Relaxed structures: ScSi2

Shear strain was applied to ScSi2 between [010] and [100]. The strain is the decrease of the right angle between them, in hundredths of a radian. Only the atoms relaxed in the strained cells.

ScSi2 (Cmcm), relaxed in r2SCAN+D3(BJ) (our DFT code):
{"group": "Cmcm", "cell": {"a": 3.726, "b": 14.499, "c": 3.652}, "sites": [["Sc", "4c", 0, 0.1024, 0.75], ["Si", "4c", 0, 0.2506, 0.25], ["Si", "4c", 0, 0.4484, 0.75]]}

ScSi2 (Cmcm), relaxed in HSEsol (our DFT code):
{"group": "Cmcm", "cell": {"a": 3.72, "b": 14.315, "c": 3.653}, "sites": [["Sc", "4c", 0, 0.1018, 0.75], ["Si", "4c", 0, 0.2505, 0.25], ["Si", "4c", 0, 0.4469, 0.75]]}

ScSi2 (Cmcm), +1.5% shear strain between [010] and [100], relaxed in r2SCAN (our DFT code):
{"group": "P2_1/m", "cell": {"a": 3.739, "b": 3.673, "c": 7.555, "beta": 103.47}, "sites": [["Sc", "2e", 0.102, 0.25, 0.2059], ["Si", "2e", 0.2524, 0.75, 0.5013], ["Si", "2e", 0.4495, 0.25, 0.8988]]}

ScSi2 (Cmcm), +1.5% shear strain between [010] and [100], relaxed in PBEsol (VASP):
{"group": "P2_1/m", "cell": {"a": 3.742, "b": 3.651, "c": 7.344, "beta": 103.9}, "sites": [["Sc", "2e", 0.1001, 0.25, 0.2024], ["Si", "2e", 0.2525, 0.75, 0.5011], ["Si", "2e", 0.4457, 0.25, 0.8909]]}

ScSi2 (Cmcm), +1.5% shear strain between [010] and [100], relaxed in LDA (our DFT code):
{"group": "P2_1/m", "cell": {"a": 3.707, "b": 3.623, "c": 7.274, "beta": 103.9}, "sites": [["Sc", "2e", 0.1001, 0.25, 0.2022], ["Si", "2e", 0.2522, 0.75, 0.5007], ["Si", "2e", 0.4455, 0.25, 0.8907]]}

ScSi2 (Cmcm), +1.5% shear strain between [010] and [100], relaxed in r2SCAN+D3(BJ) (our DFT code):
{"group": "P2_1/m", "cell": {"a": 3.726, "b": 3.653, "c": 7.458, "beta": 103.6}, "sites": [["Sc", "2e", 0.1014, 0.25, 0.2049], ["Si", "2e", 0.2524, 0.75, 0.5012], ["Si", "2e", 0.4485, 0.25, 0.8967]]}

ScSi2 (Cmcm), +1.5% shear strain between [010] and [100], relaxed in HSE06 (our DFT code):
{"group": "P2_1/m", "cell": {"a": 3.74, "b": 3.673, "c": 7.473, "beta": 103.63}, "sites": [["Sc", "2e", 0.1014, 0.25, 0.2048], ["Si", "2e", 0.2525, 0.75, 0.501], ["Si", "2e", 0.4483, 0.25, 0.8958]]}

ScSi2 (Cmcm), +1.5% shear strain between [010] and [100], relaxed in HSEsol (our DFT code):
{"group": "P2_1/m", "cell": {"a": 3.721, "b": 3.653, "c": 7.368, "beta": 103.76}, "sites": [["Sc", "2e", 0.1008, 0.25, 0.2035], ["Si", "2e", 0.2525, 0.75, 0.501], ["Si", "2e", 0.4473, 0.25, 0.8937]]}

ScSi2 (Cmcm), +3% shear strain between [010] and [100], relaxed in r2SCAN (our DFT code):
{"group": "P2_1/m", "cell": {"a": 3.74, "b": 3.673, "c": 7.528, "beta": 102.65}, "sites": [["Sc", "2e", 0.101, 0.25, 0.2059], ["Si", "2e", 0.254, 0.75, 0.5011], ["Si", "2e", 0.4496, 0.25, 0.8988]]}

ScSi2 (Cmcm), +3% shear strain between [010] and [100], relaxed in PBEsol (VASP):
{"group": "P2_1/m", "cell": {"a": 3.742, "b": 3.651, "c": 7.317, "beta": 103.09}, "sites": [["Sc", "2e", 0.099, 0.25, 0.2024], ["Si", "2e", 0.2543, 0.75, 0.501], ["Si", "2e", 0.4459, 0.25, 0.8909]]}

ScSi2 (Cmcm), +3% shear strain between [010] and [100], relaxed in LDA (our DFT code):
{"group": "P2_1/m", "cell": {"a": 3.708, "b": 3.623, "c": 7.248, "beta": 103.09}, "sites": [["Sc", "2e", 0.099, 0.25, 0.2022], ["Si", "2e", 0.254, 0.75, 0.5006], ["Si", "2e", 0.4457, 0.25, 0.8907]]}

ScSi2 (Cmcm), +3% shear strain between [010] and [100], relaxed in r2SCAN+D3(BJ) (our DFT code):
{"group": "P2_1/m", "cell": {"a": 3.726, "b": 3.653, "c": 7.432, "beta": 102.79}, "sites": [["Sc", "2e", 0.1003, 0.25, 0.2049], ["Si", "2e", 0.2541, 0.75, 0.501], ["Si", "2e", 0.4487, 0.25, 0.8967]]}

ScSi2 (Cmcm), +3% shear strain between [010] and [100], relaxed in HSE06 (our DFT code):
{"group": "P2_1/m", "cell": {"a": 3.74, "b": 3.673, "c": 7.446, "beta": 102.82}, "sites": [["Sc", "2e", 0.1003, 0.25, 0.2047], ["Si", "2e", 0.2545, 0.75, 0.501], ["Si", "2e", 0.4487, 0.25, 0.8958]]}

ScSi2 (Cmcm), +3% shear strain between [010] and [100], relaxed in HSEsol (our DFT code):
{"group": "P2_1/m", "cell": {"a": 3.721, "b": 3.653, "c": 7.342, "beta": 102.95}, "sites": [["Sc", "2e", 0.0997, 0.25, 0.2035], ["Si", "2e", 0.2546, 0.75, 0.5009], ["Si", "2e", 0.4477, 0.25, 0.8937]]}

ScSi2 (Cmcm), +4.5% shear strain between [010] and [100], relaxed in r2SCAN (our DFT code):
{"group": "P2_1/m", "cell": {"a": 3.74, "b": 3.673, "c": 7.502, "beta": 101.84}, "sites": [["Sc", "2e", 0.0999, 0.25, 0.2059], ["Si", "2e", 0.2556, 0.75, 0.5008], ["Si", "2e", 0.4498, 0.25, 0.8987]]}

ScSi2 (Cmcm), +4.5% shear strain between [010] and [100], relaxed in PBEsol (VASP):
{"group": "P2_1/m", "cell": {"a": 3.743, "b": 3.651, "c": 7.291, "beta": 102.28}, "sites": [["Sc", "2e", 0.0979, 0.25, 0.2023], ["Si", "2e", 0.2561, 0.75, 0.5007], ["Si", "2e", 0.4461, 0.25, 0.8908]]}

ScSi2 (Cmcm), +4.5% shear strain between [010] and [100], relaxed in LDA (our DFT code):
{"group": "P2_1/m", "cell": {"a": 3.708, "b": 3.623, "c": 7.222, "beta": 102.28}, "sites": [["Sc", "2e", 0.0979, 0.25, 0.2022], ["Si", "2e", 0.2557, 0.75, 0.5003], ["Si", "2e", 0.4459, 0.25, 0.8906]]}

ScSi2 (Cmcm), +4.5% shear strain between [010] and [100], relaxed in r2SCAN+D3(BJ) (our DFT code):
{"group": "P2_1/m", "cell": {"a": 3.727, "b": 3.653, "c": 7.405, "beta": 101.98}, "sites": [["Sc", "2e", 0.0992, 0.25, 0.2048], ["Si", "2e", 0.2558, 0.75, 0.5007], ["Si", "2e", 0.4488, 0.25, 0.8966]]}

ScSi2 (Cmcm), +4.5% shear strain between [010] and [100], relaxed in HSE06 (our DFT code):
{"group": "P2_1/m", "cell": {"a": 3.74, "b": 3.673, "c": 7.42, "beta": 102.01}, "sites": [["Sc", "2e", 0.0992, 0.25, 0.2046], ["Si", "2e", 0.2564, 0.75, 0.5009], ["Si", "2e", 0.449, 0.25, 0.8957]]}

ScSi2 (Cmcm), +4.5% shear strain between [010] and [100], relaxed in HSEsol (our DFT code):
{"group": "P2_1/m", "cell": {"a": 3.722, "b": 3.653, "c": 7.316, "beta": 102.14}, "sites": [["Sc", "2e", 0.0986, 0.25, 0.2034], ["Si", "2e", 0.2566, 0.75, 0.5007], ["Si", "2e", 0.448, 0.25, 0.8936]]}
